Crystal record: Ni3Ga4O6F6 (I-43m)

The starting structure is that of Zn3Sb4O6F6 (I-43m), with Zn replaced by Ni, and Sb replaced by Ga.

Method
VASP relaxed the atoms and the lattice in PBE+U, with PBE PAW potentials (O, F, Ni_pv, Ga_d), a 520 eV cutoff, Gaussian smearing of 0.05 eV, U = 6.2 eV on Ni d and 4×4×4 k-points along the computed cell's own vectors. r2SCAN was run once at that geometry, with no U, from the same starting spins. The spins are collinear and spin–orbit coupling is left out, so no moment has an orbital part. An atom's moment is the part within a sphere round it, so the atoms' moments needn't add up to the cell's. In a test, such moments on V to Ni lay typically 0.2 to 0.4 μB from measured ordered moments. In a test, a search of spin orders like the one below ended with antiparallel spins for three in four known antiferromagnets, and with parallel ones for seven in eight ferromagnets.

Computing times, on virtual CPUs of a shared Intel Xeon server
Method | k-points | Work | Runs | Total CPU time
PBE+U (VASP) | 4×4×4 | 1 cell of 19 atoms, relaxed | 5 | 2 h
r2SCAN (VASP) | 4×4×4 | 1 cell of 19 atoms, fixed geometry | 1 | 2 h
A total includes any relaxation, mostly from another method's geometry, and further runs for band edges, spin states, other properties or references, whose cells and meshes can differ.

A machine-learned potential finds that the relaxed structure, once disturbed, distorts and gains about 256 meV per atom or more. The PBE+U formation energy is against the pure elements, each relaxed by the same method but with no U on Ni. It includes the fitted corrections of Wang et al. (2021) that the Materials Project uses: −0.687 eV for each O, −0.462 eV for each F and −2.541 eV for each Ni. In a test on known compounds, such values lay typically 0.05 eV per atom from measured enthalpies, and over 0.18 in one case of ten. It doesn't show whether the crystal is stable against other compounds.

Structure
The crystal is cubic (I-43m). Its 19-atom cell in extended XYZ format, in Å:
19
Lattice="-4.0921 4.0921 4.0921 4.0921 -4.0921 4.0921 4.0921 4.0921 -4.0921" pbc="T T T"
O 6.075 0 0
O 0 2.109 0
O 2.109 0 0
O 0 6.075 0
O 0 0 2.109
O 0 0 6.075
F 4.092 0 2.046
F 0 4.092 2.046
F 2.046 4.092 0
F 2.046 0 4.092
F 0 2.046 4.092
F 4.092 2.046 0
Ni 4.092 0 0
Ni 0 4.092 0
Ni 0 0 4.092
Ga -1.055 1.055 1.055
Ga 1.055 1.055 -1.055
Ga 1.055 -1.055 1.055
Ga 3.037 3.037 3.037

Spin moments in μB, in the same order of atoms:
PBE+U: 0.01 0.01 0.01 0.01 −0.01 −0.01 0.04 0.04 0.00 0.00 0.00 0.00 1.83 1.83 −1.82 0.00 0.00 0.00 0.00
r2SCAN: 0.02 0.02 0.02 0.02 −0.02 −0.02 0.07 0.07 0.00 0.00 0.00 0.00 1.75 1.75 −1.72 0.00 0.00 0.00 0.00

Results
Net spin moment of the 19-atom cell: PBE+U gives 2.00 μB, r2SCAN gives 2.00 μB
Formation energy: PBE+U gives −1.863 eV/atom
Volume: PBE+U gives 14.43 Å³ per atom

In PBE+U the state given has antiparallel spins that don't cancel, and a gap at the computed k-points. Its spins started with sizes of 3 μB on Ni. The crystal was first relaxed from a start with parallel spins, and one other pattern of signs was then tried at that geometry. That lay 26 meV per atom of Ni below the first state, so it was relaxed in its turn and is the one given. The first had parallel spins, with a net moment of 5.99 μB for this cell. An order that wasn't tried may lie lower. The relaxation kept the symmetry of the atoms and their starting spins. Any distortions of under 0.02 Å were then averaged out.